Relaxed structures: AlF3

In AlF3, one Al atom in 6 (site 1 of 2) was replaced by Si, Cd or Sn. All runs used one cell of 24 atoms, in which the atoms and the lattice relaxed.

AlF3 (Cmcm), relaxed in PBE (Quantum ESPRESSO):
{"group": "Cmcm", "cell": {"a": 7.051, "b": 12.208, "c": 7.283}, "sites": [["Al", "4b", 0, 0.5, 0], ["Al", "8d", 0.25, 0.25, 0], ["F", "4c", 0, 0.4896, 0.25], ["F", "8f", 0, 0.2116, 0.0163], ["F", "8g", 0.2366, 0.2407, 0.75], ["F", "16h", 0.1837, 0.3946, 0.5119]]}

Si substituting for Al (site 1 of 2) in AlF3 (Cmcm), 1 in 6, spin-polarized, relaxed in PBE (Quantum ESPRESSO):
{"group": "C2/m", "cell": {"a": 12.335, "b": 7.088, "c": 7.336, "beta": 90.03}, "sites": [["Al", "2b", 0, 0.5, 0], ["Al", "4e", 0.25, 0.25, 0], ["Al", "4f", 0.25, 0.25, 0.5], ["F", "4i", 0.0193, 0.5, 0.2461], ["F", "4i", 0.2119, 0, 0.9936], ["F", "4i", 0.2166, 0, 0.5057], ["F", "8j", 0.1057, 0.3058, 0.5215], ["F", "8j", 0.106, 0.3174, 0.98], ["F", "8j", 0.2377, 0.2488, 0.2495], ["Si", "2d", 0, 0.5, 0.5]]}

Cd substituting for Al (site 1 of 2) in AlF3 (Cmcm), 1 in 6, spin-polarized, relaxed in PBE (Quantum ESPRESSO):
{"group": "C2/m", "cell": {"a": 12.424, "b": 7.184, "c": 7.386, "beta": 91.35}, "sites": [["Al", "2b", 0, 0.5, 0], ["Al", "4e", 0.25, 0.25, 0], ["Al", "4f", 0.25, 0.25, 0.5], ["Cd", "2d", 0, 0.5, 0.5], ["F", "4i", 0.0444, 0.5, 0.2284], ["F", "4i", 0.2145, 0, 0.9809], ["F", "4i", 0.2435, 0, 0.5134], ["F", "8j", 0.106, 0.3187, 0.962], ["F", "8j", 0.1086, 0.261, 0.5318], ["F", "8j", 0.2303, 0.2387, 0.246]]}

Sn substituting for Al (site 1 of 2) in AlF3 (Cmcm), 1 in 6, spin-polarized, relaxed in PBE (Quantum ESPRESSO):
{"group": "C2/m", "cell": {"a": 12.482, "b": 7.174, "c": 7.436, "beta": 91.52}, "sites": [["Al", "2b", 0, 0.5, 0], ["Al", "4e", 0.25, 0.25, 0], ["Al", "4f", 0.25, 0.25, 0.5], ["F", "4i", 0.0411, 0.5, 0.2286], ["F", "4i", 0.2141, 0, 0.986], ["F", "4i", 0.2409, 0, 0.5079], ["F", "8j", 0.1063, 0.3188, 0.9635], ["F", "8j", 0.1079, 0.2653, 0.5283], ["F", "8j", 0.2321, 0.2439, 0.247], ["Sn", "2d", 0, 0.5, 0.5]]}
